Pt2Mg3In (Pn-3m)

This crystal was modelled from PtIn2 (Fm-3m) by replacing 75% of the In by Mg in an ordered pattern.

How was it computed?
r2SCAN: meta-GGA DFT (our DFT code), gave the structure
HSE06: hybrid DFT (our DFT code), relaxed for itself
PBEsol: plane-wave DFT (our DFT code), relaxed for itself
PET-OMat-S: machine-learned potential, relaxed for itself

Computing times, on virtual CPUs of a shared AMD EPYC server
Method | k-points | One run
r2SCAN (our DFT code) | 5×5×5 | 24 s on 1 CPU
PBEsol (our DFT code) | 5×5×5 | 17 s on 1 CPU
MS-PBEl (VASP) | 5×5×5 | not given
HSE06 (our DFT code) | 5×5×5 | 35 s on 6 CPUs
PET-OMat-S | n/a | under 1 s on 1 CPU
One run is the wall time to compute the 12-atom cell from scratch, at fixed geometry with those k-points, plus any analysis of its bands, orbitals and charges, which differs between methods.

HSE06 tends to make a metal's bands too wide and its moments too large, so a GGA is often nearer to measurement. The density of states is a broadened average over interpolated bands, and can be 20% or more from the value at the Fermi level itself.

Where are the atoms?
The crystal is cubic, Pn-3m (No. 224, origin choice 1), with a = 6.277 Å. Its sites are Mg 6d (0, 0, 1/2); In 2a (0, 0, 0); Pt 4b (1/4, 1/4, 1/4).

What does the calculation predict?
Formation energy (eV/atom): r2SCAN gives −0.668, HSE06 gives −0.685, PBEsol gives −0.561, PET-OMat-S gives −0.616
Volume per atom (Å³): r2SCAN gives 20.61, HSE06 gives 20.74, PBEsol gives 20.45, PET-OMat-S gives 21.20
Bulk modulus (GPa): HSE06 gives 81, PBEsol gives 84, PET-OMat-S gives 76
Density of states within 0.4 eV of E_F (states/eV per atom): r2SCAN gives 0.38, HSE06 gives 0.36, PBEsol gives 0.39

It has no band gap in r2SCAN. It has none in HSE06 either.

What is known of its stability?
At 0 K, r2SCAN finds no imaginary vibration at the zone centre.